Relaxed structures: LuTlSe2

The amount of P in LuTlSe2 was varied, by putting it in place of one Se atom in cells of 28, 16 and 8 atoms. In each cell the atoms and the lattice relaxed.

LuTlSe2 (R-3m), relaxed in PBE (CP2K):
{"group": "R-3m", "cell": {"a": 4.12, "c": 23.532}, "sites": [["Lu", "3a", 0, 0, 0], ["Se", "6c", 0, 0, 0.267], ["Tl", "3b", 0, 0, 0.5]]}

P substituting for Se in LuTlSe2 (R-3m), 7.14% P, relaxed in r2SCAN (our DFT code):
{"group": "R3", "cell": {"a": 10.802, "c": 22.963}, "sites": [["Lu", "3a", 0, 0, 0.9993], ["Lu", "9b", 0.0463, 0.813, 0.669], ["Lu", "9b", 0.1426, 0.427, 0], ["P", "3a", 0, 0, 0.7344], ["Se", "3a", 0, 0, 0.2666], ["Se", "9b", 0.0458, 0.8076, 0.9337], ["Se", "9b", 0.0479, 0.811, 0.4011], ["Se", "9b", 0.1426, 0.429, 0.2672], ["Se", "9b", 0.1432, 0.4302, 0.7346], ["Tl", "3a", 0, 0, 0.5023], ["Tl", "9b", 0.0502, 0.8092, 0.1688], ["Tl", "9b", 0.1527, 0.4423, 0.4915]]}

P substituting for Se in LuTlSe2 (R-3m), 7.14% P, relaxed in PBEsol (our DFT code):
{"group": "R3", "cell": {"a": 10.647, "c": 22.571}, "sites": [["Lu", "3a", 0, 0, 0.0007], ["Lu", "9b", 0.049, 0.2396, 0.6668], ["Lu", "9b", 0.1468, 0.7126, 0.9975], ["P", "3a", 0, 0, 0.2644], ["Se", "3a", 0, 0, 0.7349], ["Se", "9b", 0.0463, 0.2363, 0.9309], ["Se", "9b", 0.0465, 0.2378, 0.4011], ["Se", "9b", 0.1406, 0.712, 0.7345], ["Se", "9b", 0.1444, 0.7145, 0.2643], ["Tl", "3a", 0, 0, 0.498], ["Tl", "9b", 0.0436, 0.2246, 0.1739], ["Tl", "9b", 0.1425, 0.7167, 0.4984]]}

P substituting for Se in LuTlSe2 (R-3m), 12.5% P, relaxed in r2SCAN (our DFT code):
{"group": "R3m", "cell": {"a": 8.164, "c": 22.767}, "sites": [["Lu", "3a", 0, 0, 0.0004], ["Lu", "9b", 0.1688, 0.3376, 0.3352], ["P", "3a", 0, 0, 0.7343], ["Se", "3a", 0, 0, 0.268], ["Se", "9b", 0, 0.5, 0.267], ["Se", "9b", 0.0014, 0.5007, 0.7355], ["Tl", "3a", 0, 0, 0.5033], ["Tl", "9b", 0.0156, 0.5078, 0.4937]]}

P substituting for Se in LuTlSe2 (R-3m), 12.5% P, relaxed in PBEsol (our DFT code):
{"group": "R3m", "cell": {"a": 8.046, "c": 22.379}, "sites": [["Lu", "3a", 0, 0, 0.0006], ["Lu", "9b", 0.169, 0.3379, 0.3351], ["P", "3a", 0, 0, 0.7354], ["Se", "3a", 0, 0, 0.2662], ["Se", "9b", 0.001, 0.5005, 0.7367], ["Se", "9b", 0.1669, 0.3339, 0.5987], ["Tl", "3a", 0, 0, 0.5026], ["Tl", "9b", 0.0155, 0.5078, 0.4945]]}

P substituting for Se in LuTlSe2 (R-3m), 12.5% P, relaxed in PBE (CP2K):
{"group": "R3m", "cell": {"a": 8.234, "c": 23.096}, "sites": [["Lu", "3a", 0, 0, 0.9989], ["Lu", "9b", 0.0037, 0.5019, 0.9985], ["P", "3a", 0, 0, 0.2672], ["Se", "3a", 0, 0, 0.7315], ["Se", "9b", 0.0008, 0.5004, 0.7324], ["Se", "9b", 0.167, 0.334, 0.5981], ["Tl", "3a", 0, 0, 0.4959], ["Tl", "9b", 0.1747, 0.3494, 0.8399]]}

P substituting for Se in LuTlSe2 (R-3m), 25% P, relaxed in r2SCAN (our DFT code):
8
Lattice="4.0608 0 0 -2.0304 -3.5168 0 -2.0304 1.1723 -14.903" pbc="T T T"
Se -2.03 -1.172 -13.425
Tl 0 0 -11.152
Se 0 -2.345 -8.8
Lu 2.03 -1.172 -7.252
P 0 0 -5.743
Tl 0 -2.345 -4.058
Se 2.03 -1.172 -1.63
Lu 0 0 -0.102

P substituting for Se in LuTlSe2 (R-3m), 25% P, relaxed in PBEsol (our DFT code):
8
Lattice="4.0006 0 0 -2.0003 -3.4646 0 -2.0003 1.1549 -14.6804" pbc="T T T"
Se -2 -1.155 -13.192
Tl 0 0 -10.967
Se 0 -2.31 -8.715
Lu 2 -1.155 -7.149
P 0 0 -5.654
Tl 0 -2.31 -3.983
Se 2 -1.155 -1.632
Lu 0 0 -0.09
